Orthorhombic ZrV2W3Si3 from first principles

ZrV2W3Si3 was derived from ZrRuSi (P-62m) by replacing Ru by W, then replacing 66.7% of the Zr by V in an ordered pattern.

How was it computed?
The geometry is from r2SCAN (VASP, 500 eV cutoff) under symmetry constraints. Single-point runs followed with PBE (GPAW). Values from PBEsol (VASP) and the machine-learned potential PET-OMat-S follow a separate relaxation.

Computing times, on virtual CPUs of a shared server
Method | k-points | One run
r2SCAN (VASP) | 5×5×9 | not given
r2SCAN (GPAW) | 5×5×9 | 2.6 min on 8 CPUs
PBEsol (VASP) | 5×5×9 | not given
PBE (GPAW) | 5×5×9 | 3 min on 2 CPUs
LAK (VASP) | 5×5×9 | not given
PET-OMat-S | n/a | under 1 s on 1 CPU
One run is the wall time to compute the 9-atom cell from scratch, at fixed geometry with those k-points, plus any analysis of its bands, orbitals and charges, which differs between methods.

The density of states is a broadened average over interpolated bands, and can be 20% or more from the value at the Fermi level itself.

What does the calculation predict?
Property | Method and value
Formation energy (eV/atom) | r2SCAN gives −0.336, PBEsol gives −0.366, PET-OMat-S gives −0.327
Volume per atom (Å³) | r2SCAN gives 14.96, PBEsol gives 14.76, PET-OMat-S gives 15.16
Bulk modulus (GPa) | PET-OMat-S gives 203
Density of states within 0.4 eV of E_F (states/eV per atom) | r2SCAN gives 0.54, PBEsol gives 0.59, PBE gives 0.60

It has no band gap in r2SCAN, and the states at the Fermi level are mainly W d and V d.

What is known of its stability?
At 0 K, PET-OMat-S finds no imaginary vibration in a supercell of 18 atoms. Its r2SCAN energy of mixing from ZrWSi and VWSi in the P-62m structure is +37 meV/atom.

Where are the atoms?
The crystal is orthorhombic (Amm2). Its primitive cell in extended XYZ format, in Å:
9
Lattice="0 -5.9781 3.4776 0 5.9554 3.4383 -3.2635 0 0" pbc="T T T"
Si -1.632 0.002 0.001
Si 0 -1.981 3.405
Si 0 1.936 3.498
V -1.632 -0.009 2.78
V -1.632 2.38 5.518
Zr -1.632 3.558 2.054
W 0 1.523 0.879
W 0 -1.559 0.968
W 0 0.036 5.082